Relaxed structures: ErSnGe

Films of ErSnGe with (001) faces were cut to different thicknesses. Each has the bulk's composition, and bare surfaces. The in-plane lattice was held at the bulk's, and all atoms relaxed.

ErSnGe (Cmcm), spin-polarized, relaxed in PBEsol:
{"group": "Cmcm", "cell": {"a": 4.312, "b": 15.712, "c": 4.02}, "sites": [["Er", "4c", 0, 0.0912, 0.25], ["Ge", "4c", 0, 0.4452, 0.25], ["Sn", "4c", 0, 0.2594, 0.75]]}

ErSnGe (Cmcm), spin-polarized, relaxed in r2SCAN:
{"group": "Cmcm", "cell": {"a": 4.239, "b": 16.374, "c": 4.028}, "sites": [["Er", "4c", 0, 0.0944, 0.75], ["Ge", "4c", 0, 0.4488, 0.75], ["Sn", "4c", 0, 0.2571, 0.25]]}

The (001) surface of ErSnGe (Cmcm), 4.0 Å film, spin-polarized, relaxed in PBEsol:
6
Lattice="8.1467 -0.0003 0 -1.1411 4.1585 0 0 0 15.0098" pbc="T T F"
Er 1.095 0.3 6.295
Ge 6.724 1.845 6.554
Sn 2.592 2.947 6.84
Sn 4.414 1.211 8.17
Ge 0.281 2.313 8.456
Er 5.911 3.858 8.715
